Relaxed structures: MnFe2Pt

Biaxial strain was applied to MnFe2Pt in the (100) plane. Positive strain is tensile. Indices refer to the conventional cell of the ordered crystal (Pmm2). On the tetragonal axes of the simpler crystal in which Mn and Fe aren't told apart, (100) is of the type {001}. The atoms and the rest of the lattice relaxed, so that the only stress is the imposed one.

MnFe2Pt (Pmm2), +1% biaxial strain in the (100) plane, spin-polarized, relaxed in PBE:
{"group": "Pmm2", "cell": {"a": 3.046, "b": 4.202, "c": 8.424}, "sites": [["Fe", "1b", 0, 0.5, 0.2604], ["Fe", "1b", 0, 0.5, 0.7421], ["Fe", "1c", 0.5, 0, 0.7484], ["Fe", "1d", 0.5, 0.5, 0.4978], ["Mn", "1c", 0.5, 0, 0.2504], ["Mn", "1d", 0.5, 0.5, 0.0019], ["Pt", "1a", 0, 0, 0.5014], ["Pt", "1a", 0, 0, 0.9975]]}

MnFe2Pt (Pmm2), +2% biaxial strain in the (100) plane, spin-polarized, relaxed in PBE:
{"group": "Pmm2", "cell": {"a": 2.997, "b": 4.243, "c": 8.507}, "sites": [["Fe", "1b", 0, 0.5, 0.2608], ["Fe", "1b", 0, 0.5, 0.7419], ["Fe", "1c", 0.5, 0, 0.7485], ["Fe", "1d", 0.5, 0.5, 0.4978], ["Mn", "1c", 0.5, 0, 0.2503], ["Mn", "1d", 0.5, 0.5, 0.002], ["Pt", "1a", 0, 0, 0.5014], ["Pt", "1a", 0, 0, 0.9973]]}

MnFe2Pt (Pmm2), +3% biaxial strain in the (100) plane, spin-polarized, relaxed in PBE:
{"group": "Pmm2", "cell": {"a": 2.943, "b": 4.285, "c": 8.591}, "sites": [["Fe", "1b", 0, 0.5, 0.2612], ["Fe", "1b", 0, 0.5, 0.7418], ["Fe", "1c", 0.5, 0, 0.7485], ["Fe", "1d", 0.5, 0.5, 0.4979], ["Mn", "1c", 0.5, 0, 0.25], ["Mn", "1d", 0.5, 0.5, 0.0021], ["Pt", "1a", 0, 0, 0.5013], ["Pt", "1a", 0, 0, 0.9971]]}

MnFe2Pt (Pmm2), +3% biaxial strain in the (100) plane, other dimensions held, spin-polarized, relaxed in PBE:
{"group": "Pmm2", "cell": {"a": 3.096, "b": 4.285, "c": 8.591}, "sites": [["Fe", "1b", 0, 0.5, 0.264], ["Fe", "1b", 0, 0.5, 0.7399], ["Fe", "1c", 0.5, 0, 0.748], ["Fe", "1d", 0.5, 0.5, 0.4981], ["Mn", "1c", 0.5, 0, 0.2503], ["Mn", "1d", 0.5, 0.5, 0.0017], ["Pt", "1a", 0, 0, 0.5017], ["Pt", "1a", 0, 0, 0.9964]]}
